Relaxed structures: Ta2MnPd9

A uniaxial stress strained Ta2MnPd9 along [100]. Positive strain is tensile. Indices refer to the conventional cell of the ordered crystal (I4/mmm). On the cubic axes of the simpler crystal in which Mn and Ta aren't told apart, [100] is of the type <110>. The atoms and the rest of the lattice relaxed, so that the only stress is the imposed one.

Ta2MnPd9 (I4/mmm), spin-polarized, not the ground state, relaxed in r2SCAN:
{"group": "I4/mmm", "cell": {"a": 5.547, "c": 23.535}, "sites": [["Mn", "4e", 0, 0, 0.3318], ["Pd", "4c", 0, 0.5, 0], ["Pd", "8f", 0.25, 0.25, 0.25], ["Pd", "8g", 0, 0.5, 0.166], ["Pd", "16m", 0.2483, 0.2483, 0.0822], ["Ta", "2a", 0, 0, 0], ["Ta", "2b", 0, 0, 0.5], ["Ta", "4e", 0, 0, 0.1688]]}

Ta2MnPd9 (I4/mmm), spin-polarized, not the ground state, relaxed in PBEsol:
{"group": "I4/mmm", "cell": {"a": 5.511, "c": 23.358}, "sites": [["Mn", "4e", 0, 0, 0.3316], ["Pd", "4c", 0, 0.5, 0], ["Pd", "8f", 0.25, 0.25, 0.25], ["Pd", "8g", 0, 0.5, 0.1662], ["Pd", "16m", 0.2488, 0.2488, 0.0826], ["Ta", "2a", 0, 0, 0], ["Ta", "2b", 0, 0, 0.5], ["Ta", "4e", 0, 0, 0.1686]]}

Ta2MnPd9 (I4/mmm), -2.4% uniaxial strain along [100], spin-polarized, not the ground state, relaxed in r2SCAN:
{"group": "Immm", "cell": {"a": 5.415, "b": 5.557, "c": 23.835}, "sites": [["Mn", "4i", 0, 0, 0.3317], ["Pd", "2b", 0, 0.5, 0.5], ["Pd", "2d", 0, 0.5, 0], ["Pd", "4j", 0, 0.5, 0.1659], ["Pd", "4j", 0, 0.5, 0.334], ["Pd", "8k", 0.25, 0.25, 0.25], ["Pd", "16o", 0.2489, 0.2483, 0.0823], ["Ta", "2a", 0, 0, 0], ["Ta", "2c", 0, 0, 0.5], ["Ta", "4i", 0, 0, 0.1688]]}

Ta2MnPd9 (I4/mmm), -2.4% uniaxial strain along [100], spin-polarized, not the ground state, relaxed in PBEsol:
{"group": "Immm", "cell": {"a": 5.379, "b": 5.519, "c": 23.655}, "sites": [["Mn", "4i", 0, 0, 0.3316], ["Pd", "2b", 0, 0.5, 0.5], ["Pd", "2d", 0, 0.5, 0], ["Pd", "4j", 0, 0.5, 0.1661], ["Pd", "4j", 0, 0.5, 0.3338], ["Pd", "8k", 0.25, 0.25, 0.25], ["Pd", "16o", 0.2493, 0.2488, 0.0826], ["Ta", "2a", 0, 0, 0], ["Ta", "2c", 0, 0, 0.5], ["Ta", "4i", 0, 0, 0.1686]]}

Ta2MnPd9 (I4/mmm), -2.4% uniaxial strain along [100], spin-polarized, not the ground state, relaxed in HSE06:
{"group": "Immm", "cell": {"a": 5.411, "b": 5.554, "c": 23.845}, "sites": [["Mn", "4i", 0, 0, 0.3321], ["Pd", "2b", 0, 0.5, 0.5], ["Pd", "2d", 0, 0.5, 0], ["Pd", "4j", 0, 0.5, 0.1656], ["Pd", "4j", 0, 0.5, 0.3342], ["Pd", "8k", 0.25, 0.25, 0.25], ["Pd", "16o", 0.2484, 0.2477, 0.0819], ["Ta", "2a", 0, 0, 0], ["Ta", "2c", 0, 0, 0.5], ["Ta", "4i", 0, 0, 0.1692]]}

Ta2MnPd9 (I4/mmm), -1.2% uniaxial strain along [100], spin-polarized, not the ground state, relaxed in r2SCAN:
{"group": "Immm", "cell": {"a": 5.482, "b": 5.553, "c": 23.686}, "sites": [["Mn", "4i", 0, 0, 0.3318], ["Pd", "2b", 0, 0.5, 0.5], ["Pd", "2d", 0, 0.5, 0], ["Pd", "4j", 0, 0.5, 0.1659], ["Pd", "4j", 0, 0.5, 0.334], ["Pd", "8k", 0.25, 0.25, 0.25], ["Pd", "16o", 0.2486, 0.2484, 0.0823], ["Ta", "2a", 0, 0, 0], ["Ta", "2c", 0, 0, 0.5], ["Ta", "4i", 0, 0, 0.1688]]}

Ta2MnPd9 (I4/mmm), -1.2% uniaxial strain along [100], spin-polarized, not the ground state, relaxed in PBEsol:
{"group": "Immm", "cell": {"a": 5.445, "b": 5.515, "c": 23.509}, "sites": [["Mn", "4i", 0, 0, 0.3316], ["Pd", "2b", 0, 0.5, 0.5], ["Pd", "2d", 0, 0.5, 0], ["Pd", "4j", 0, 0.5, 0.1662], ["Pd", "4j", 0, 0.5, 0.3338], ["Pd", "8k", 0.25, 0.25, 0.25], ["Pd", "16o", 0.249, 0.2488, 0.0826], ["Ta", "2a", 0, 0, 0], ["Ta", "2c", 0, 0, 0.5], ["Ta", "4i", 0, 0, 0.1686]]}

Ta2MnPd9 (I4/mmm), -1.2% uniaxial strain along [100], spin-polarized, not the ground state, relaxed in HSE06:
{"group": "Immm", "cell": {"a": 5.478, "b": 5.549, "c": 23.703}, "sites": [["Mn", "4i", 0, 0, 0.3321], ["Pd", "2b", 0, 0.5, 0.5], ["Pd", "2d", 0, 0.5, 0], ["Pd", "4j", 0, 0.5, 0.1657], ["Pd", "4j", 0, 0.5, 0.3342], ["Pd", "8k", 0.25, 0.25, 0.25], ["Pd", "16o", 0.2481, 0.2477, 0.0819], ["Ta", "2a", 0, 0, 0], ["Ta", "2c", 0, 0, 0.5], ["Ta", "4i", 0, 0, 0.1692]]}

Ta2MnPd9 (I4/mmm), +1.2% uniaxial strain along [100], spin-polarized, not the ground state, relaxed in r2SCAN:
{"group": "Immm", "cell": {"a": 5.544, "b": 5.615, "c": 23.389}, "sites": [["Mn", "4i", 0, 0, 0.1682], ["Pd", "2b", 0, 0.5, 0.5], ["Pd", "2d", 0, 0.5, 0], ["Pd", "4j", 0, 0.5, 0.166], ["Pd", "4j", 0, 0.5, 0.334], ["Pd", "8k", 0.25, 0.25, 0.25], ["Pd", "16o", 0.2484, 0.248, 0.4178], ["Ta", "2a", 0, 0, 0], ["Ta", "2c", 0, 0, 0.5], ["Ta", "4i", 0, 0, 0.3312]]}

Ta2MnPd9 (I4/mmm), +1.2% uniaxial strain along [100], spin-polarized, not the ground state, relaxed in PBEsol:
{"group": "Immm", "cell": {"a": 5.507, "b": 5.578, "c": 23.211}, "sites": [["Mn", "4i", 0, 0, 0.1683], ["Pd", "2b", 0, 0.5, 0.5], ["Pd", "2d", 0, 0.5, 0], ["Pd", "4j", 0, 0.5, 0.1662], ["Pd", "4j", 0, 0.5, 0.3338], ["Pd", "8k", 0.25, 0.25, 0.25], ["Pd", "16o", 0.2488, 0.2486, 0.4174], ["Ta", "2a", 0, 0, 0], ["Ta", "2c", 0, 0, 0.5], ["Ta", "4i", 0, 0, 0.3314]]}

Ta2MnPd9 (I4/mmm), +1.2% uniaxial strain along [100], spin-polarized, not the ground state, relaxed in HSE06:
{"group": "Immm", "cell": {"a": 5.541, "b": 5.611, "c": 23.406}, "sites": [["Mn", "4i", 0, 0, 0.1678], ["Pd", "2b", 0, 0.5, 0.5], ["Pd", "2d", 0, 0.5, 0], ["Pd", "4j", 0, 0.5, 0.1657], ["Pd", "4j", 0, 0.5, 0.3344], ["Pd", "8k", 0.25, 0.25, 0.25], ["Pd", "16o", 0.2478, 0.2475, 0.4183], ["Ta", "2a", 0, 0, 0], ["Ta", "2c", 0, 0, 0.5], ["Ta", "4i", 0, 0, 0.3307]]}

Ta2MnPd9 (I4/mmm), +2.4% uniaxial strain along [100], spin-polarized, not the ground state, relaxed in r2SCAN:
{"group": "Immm", "cell": {"a": 5.54, "b": 5.681, "c": 23.237}, "sites": [["Mn", "4i", 0, 0, 0.1682], ["Pd", "2b", 0, 0.5, 0.5], ["Pd", "2d", 0, 0.5, 0], ["Pd", "4j", 0, 0.5, 0.1661], ["Pd", "4j", 0, 0.5, 0.334], ["Pd", "8k", 0.25, 0.25, 0.25], ["Pd", "16o", 0.2483, 0.2477, 0.4178], ["Ta", "2a", 0, 0, 0], ["Ta", "2c", 0, 0, 0.5], ["Ta", "4i", 0, 0, 0.3312]]}

Ta2MnPd9 (I4/mmm), +2.4% uniaxial strain along [100], spin-polarized, not the ground state, relaxed in PBEsol:
{"group": "Immm", "cell": {"a": 5.503, "b": 5.644, "c": 23.064}, "sites": [["Mn", "4i", 0, 0, 0.1683], ["Pd", "2b", 0, 0.5, 0.5], ["Pd", "2d", 0, 0.5, 0], ["Pd", "4j", 0, 0.5, 0.1663], ["Pd", "4j", 0, 0.5, 0.3338], ["Pd", "8k", 0.25, 0.25, 0.25], ["Pd", "16o", 0.2488, 0.2483, 0.4174], ["Ta", "2a", 0, 0, 0], ["Ta", "2c", 0, 0, 0.5], ["Ta", "4i", 0, 0, 0.3314]]}

Ta2MnPd9 (I4/mmm), +2.4% uniaxial strain along [100], spin-polarized, not the ground state, relaxed in HSE06:
{"group": "Immm", "cell": {"a": 5.535, "b": 5.677, "c": 23.262}, "sites": [["Mn", "4i", 0, 0, 0.1678], ["Pd", "2b", 0, 0.5, 0.5], ["Pd", "2d", 0, 0.5, 0], ["Pd", "4j", 0, 0.5, 0.1658], ["Pd", "4j", 0, 0.5, 0.3344], ["Pd", "8k", 0.25, 0.25, 0.25], ["Pd", "16o", 0.2478, 0.247, 0.4183], ["Ta", "2a", 0, 0, 0], ["Ta", "2c", 0, 0, 0.5], ["Ta", "4i", 0, 0, 0.3307]]}

Ta2MnPd9 (I4/mmm), +2.4% uniaxial strain along [100], other dimensions held, spin-polarized, not the ground state, relaxed in r2SCAN:
{"group": "Immm", "cell": {"a": 5.548, "b": 5.681, "c": 23.538}, "sites": [["Mn", "4i", 0, 0, 0.1682], ["Pd", "2b", 0, 0.5, 0.5], ["Pd", "2d", 0, 0.5, 0], ["Pd", "4j", 0, 0.5, 0.1659], ["Pd", "4j", 0, 0.5, 0.3342], ["Pd", "8k", 0.25, 0.25, 0.25], ["Pd", "16o", 0.2482, 0.2475, 0.418], ["Ta", "2a", 0, 0, 0], ["Ta", "2c", 0, 0, 0.5], ["Ta", "4i", 0, 0, 0.3311]]}

Ta2MnPd9 (I4/mmm), +2.4% uniaxial strain along [100], other dimensions held, spin-polarized, not the ground state, relaxed in PBEsol:
{"group": "Immm", "cell": {"a": 5.511, "b": 5.644, "c": 23.359}, "sites": [["Mn", "4i", 0, 0, 0.1683], ["Pd", "2b", 0, 0.5, 0.5], ["Pd", "2d", 0, 0.5, 0], ["Pd", "4j", 0, 0.5, 0.1662], ["Pd", "4j", 0, 0.5, 0.3339], ["Pd", "8k", 0.25, 0.25, 0.25], ["Pd", "16o", 0.2486, 0.2481, 0.4176], ["Ta", "2a", 0, 0, 0], ["Ta", "2c", 0, 0, 0.5], ["Ta", "4i", 0, 0, 0.3313]]}

Ta2MnPd9 (I4/mmm), +2.4% uniaxial strain along [100], other dimensions held, spin-polarized, not the ground state, relaxed in HSE06:
{"group": "Immm", "cell": {"a": 5.544, "b": 5.677, "c": 23.559}, "sites": [["Mn", "4i", 0, 0, 0.1678], ["Pd", "2b", 0, 0.5, 0.5], ["Pd", "2d", 0, 0.5, 0], ["Pd", "4j", 0, 0.5, 0.1656], ["Pd", "4j", 0, 0.5, 0.3346], ["Pd", "8k", 0.25, 0.25, 0.25], ["Pd", "16o", 0.2477, 0.2469, 0.4186], ["Ta", "2a", 0, 0, 0], ["Ta", "2c", 0, 0, 0.5], ["Ta", "4i", 0, 0, 0.3305]]}
